Relaxed structures: LuTe2

One point defect at a time was put into LuTe2: Te vacancy (5-fold site); Lu vacancy; Lu interstitial. The perfect cell has 24 atoms. Its lattice was held, and the atoms relaxed.

LuTe2 (P4/nmm), relaxed in PBEsol:
{"group": "P4/nmm", "origin": 2, "cell": {"a": 4.349, "c": 8.585}, "sites": [["Lu", "2c", 0.25, 0.25, 0.2697], ["Te", "2a", 0.25, 0.75, 0], ["Te", "2c", 0.25, 0.25, 0.6275]]}

A neutral Te vacancy (5-fold site) in LuTe2 (P4/nmm), 24-atom cell, relaxed in PBEsol:
{"group": "I4mm", "cell": {"a": 8.699, "c": 17.169}, "sites": [["Lu", "2a", 0, 0, 0.1215], ["Lu", "2a", 0, 0, 0.6178], ["Lu", "4b", 0, 0.5, 0.1154], ["Lu", "8c", 0.2359, 0.2359, 0.8814], ["Te", "2a", 0, 0, 0.9402], ["Te", "4b", 0, 0.5, 0.436], ["Te", "8c", 0.244, 0.244, 0.5609], ["Te", "8d", 0, 0.248, 0.2564], ["Te", "8d", 0, 0.2509, 0.7466]]}

A neutral Lu vacancy in LuTe2 (P4/nmm), 24-atom cell, relaxed in PBEsol:
{"group": "I4mm", "cell": {"a": 8.699, "c": 17.169}, "sites": [["Lu", "2a", 0, 0, 0.1091], ["Lu", "4b", 0, 0.5, 0.1112], ["Lu", "8c", 0.2493, 0.2493, 0.3891], ["Te", "2a", 0, 0, 0.4367], ["Te", "2a", 0, 0, 0.9313], ["Te", "4b", 0, 0.5, 0.4359], ["Te", "8c", 0.2423, 0.2423, 0.0653], ["Te", "8d", 0, 0.2463, 0.7475], ["Te", "8d", 0, 0.2533, 0.2515]]}

A neutral Lu interstitial in LuTe2 (P4/nmm), 24-atom cell, relaxed in PBEsol:
25
Lattice="0 8.6988 0 -8.6988 0 0 4.3494 4.3494 8.5847" pbc="T T T"
Te -4.416 8.698 0.74
Lu -6.71 4.349 2.161
Lu -2.123 4.349 2.161
Lu -7.122 8.698 2.164
Lu -1.711 8.698 2.164
Te -0.067 2.288 3.244
Te -4.416 2.666 3.212
Te -4.416 6.032 3.212
Te -0.067 6.41 3.244
Lu -4.416 8.698 3.724
Te -2.165 4.349 5.435
Te 2.031 4.349 5.435
Te -2.142 8.698 5.376
Te 2.008 8.698 5.376
Lu -4.416 6.473 6.301
Lu -4.416 10.923 6.301
Lu -0.067 6.353 6.413
Lu -0.067 11.044 6.413
Te -4.416 4.349 8.315
Te -4.416 8.698 8.428
Te -0.067 8.698 8.509
Te -2.232 6.477 8.573
Te 2.098 6.477 8.573
Te -2.232 10.92 8.573
Te 2.098 10.92 8.573
